Computed properties of K2I3Br (C2/m)

This crystal was derived from KBr2 (C2/m) by replacing 75% of the Br by I in an ordered pattern.

The geometry is from PBEsol (VASP, 450 eV cutoff) under symmetry constraints. Single-point runs followed with the hybrid HSE06 (VASP).

Computing times, on virtual CPUs of a shared Intel Xeon server
Method | k-points | One run
PBEsol (VASP) | 7×7×3 | 2.5 min on 1 CPU
r2SCAN (VASP) | 7×7×3 | 3.2 min on 2 CPUs
DD-r2SCANH (VASP) | 4×4×2 | 72 s on 16 CPUs
HSE06 (VASP) | 4×4×2 | 78 s on 16 CPUs
One run is the wall time to compute the 6-atom cell from scratch, at fixed geometry with those k-points, plus any analysis of its bands, orbitals and charges, which differs between methods. One run of DD-r2SCANH (VASP) leaves out the run for its permittivity. Semilocal runs correct the energies, forces and stresses of HSE06 (VASP) for a coarse k-mesh, and a single run's time leaves them out.

Spin-orbit coupling is left out of the properties listed below, though the crystal holds I. The formation energy's elemental references include the Br2 molecule and the I2 molecule. The HSE06 k-mesh is coarse, which can put its gap about 0.05 eV off.

The crystal is monoclinic (C2/m). Its primitive cell in JSON:
{"lattice_angstrom": [[4.7625, -2.5998, -0.0156], [4.7625, 2.5998, -0.0156], [-4.2025, 0.0, 12.043]], "species": ["K", "K", "Br", "I", "I", "I"], "fractional": [[0.2419, 0.2419, 0.654], [0.7581, 0.7581, 0.346], [0.0, 0.0, 0.0], [0.5, 0.5, 0.5], [0.027, 0.027, 0.2197], [0.973, 0.973, 0.7803]]}

Property | Method and value
Band gap (eV) | PBEsol gives 1.83, HSE06 gives 2.77
Formation energy (eV/atom) | PBEsol gives −1.142
Volume per atom (Å³) | PBEsol gives 49.65
Harmonic-mean electron mass (m_e) | PBEsol gives 0.593, HSE06 gives 0.669

In PBEsol the gap is indirect; the valence edge is mainly I p and Br p; the conduction edge is mainly Br p and I p. The hybrid DD-r2SCANH in the program VASP disagrees on the band gap, giving 3.78 eV. Local-orbital WC in the program SIESTA has no result, as its relaxation didn't settle in 14 steps.

At 0 K, PBEsol finds no imaginary vibration at the zone centre, though r2SCAN in the program VASP finds almost no stiffness against one strain. Its PBEsol energy of mixing from KBr2 and KI2 in the C2/m structure is +49 meV/atom.